Relaxed structures: In6PAs3Sb2

In In6PAs3Sb2, every In atom was replaced by Al or Ga. Each began in the structure of In6PAs3Sb2, and the atoms and the lattice relaxed within its symmetry.

In6PAs3Sb2 (P-4m2), relaxed in PBEsol (our DFT code):
{"group": "P-4m2", "cell": {"a": 4.385, "c": 18.563}, "sites": [["As", "1a", 0, 0, 0], ["As", "2f", 0.5, 0.5, 0.1605], ["In", "2g", 0, 0.5, 0.0802], ["In", "2g", 0, 0.5, 0.425], ["In", "2g", 0, 0.5, 0.7591], ["P", "1c", 0.5, 0.5, 0.5], ["Sb", "2e", 0, 0, 0.3329]]}

In6PAs3Sb2 (P-4m2), relaxed in TM (VASP):
{"group": "P-4m2", "cell": {"a": 4.38, "c": 18.55}, "sites": [["As", "1a", 0, 0, 0], ["As", "2f", 0.5, 0.5, 0.1605], ["In", "2g", 0, 0.5, 0.0802], ["In", "2g", 0, 0.5, 0.425], ["In", "2g", 0, 0.5, 0.7591], ["P", "1c", 0.5, 0.5, 0.5], ["Sb", "2e", 0, 0, 0.3329]]}

Al6PAs3Sb2 (P-4m2), relaxed in PBEsol (our DFT code):
{"group": "P-4m2", "cell": {"a": 4.101, "c": 17.391}, "sites": [["Al", "2g", 0, 0.5, 0.0797], ["Al", "2g", 0, 0.5, 0.4258], ["Al", "2g", 0, 0.5, 0.7605], ["As", "1a", 0, 0, 0], ["As", "2f", 0.5, 0.5, 0.1594], ["P", "1c", 0.5, 0.5, 0.5], ["Sb", "2e", 0, 0, 0.3326]]}

Al6PAs3Sb2 (P-4m2), relaxed in TM (VASP):
{"group": "P-4m2", "cell": {"a": 4.088, "c": 17.348}, "sites": [["Al", "2g", 0, 0.5, 0.0795], ["Al", "2g", 0, 0.5, 0.4261], ["Al", "2g", 0, 0.5, 0.761], ["As", "1a", 0, 0, 0], ["As", "2f", 0.5, 0.5, 0.1591], ["P", "1c", 0.5, 0.5, 0.5], ["Sb", "2e", 0, 0, 0.3325]]}

Ga6PAs3Sb2 (P-4m2), relaxed in r2SCAN (our DFT code):
{"group": "P-4m2", "cell": {"a": 4.092, "c": 17.365}, "sites": [["As", "1a", 0, 0, 0], ["As", "2f", 0.5, 0.5, 0.1603], ["Ga", "2g", 0, 0.5, 0.0801], ["Ga", "2g", 0, 0.5, 0.4251], ["Ga", "2g", 0, 0.5, 0.7595], ["P", "1c", 0.5, 0.5, 0.5], ["Sb", "2e", 0, 0, 0.3327]]}

Ga6PAs3Sb2 (P-4m2), relaxed in PBEsol (our DFT code):
{"group": "P-4m2", "cell": {"a": 4.083, "c": 17.318}, "sites": [["As", "1a", 0, 0, 0], ["As", "2f", 0.5, 0.5, 0.1604], ["Ga", "2g", 0, 0.5, 0.0801], ["Ga", "2g", 0, 0.5, 0.4254], ["Ga", "2g", 0, 0.5, 0.7593], ["P", "1c", 0.5, 0.5, 0.5], ["Sb", "2e", 0, 0, 0.333]]}

Ga6PAs3Sb2 (P-4m2), held on the lattice of In6PAs3Sb2, relaxed in r2SCAN (our DFT code):
{"group": "P-4m2", "cell": {"a": 4.404, "c": 18.666}, "sites": [["As", "1a", 0, 0, 0], ["As", "2f", 0.5, 0.5, 0.1609], ["Ga", "2g", 0, 0.5, 0.0803], ["Ga", "2g", 0, 0.5, 0.424], ["Ga", "2g", 0, 0.5, 0.7583], ["P", "1c", 0.5, 0.5, 0.5], ["Sb", "2e", 0, 0, 0.3329]]}

Ga6PAs3Sb2 (P-4m2), held on the lattice of In6PAs3Sb2, relaxed in PBEsol (our DFT code):
{"group": "P-4m2", "cell": {"a": 4.385, "c": 18.563}, "sites": [["As", "1a", 0, 0, 0], ["As", "2f", 0.5, 0.5, 0.1611], ["Ga", "2g", 0, 0.5, 0.0804], ["Ga", "2g", 0, 0.5, 0.4244], ["Ga", "2g", 0, 0.5, 0.7582], ["P", "1c", 0.5, 0.5, 0.5], ["Sb", "2e", 0, 0, 0.3332]]}
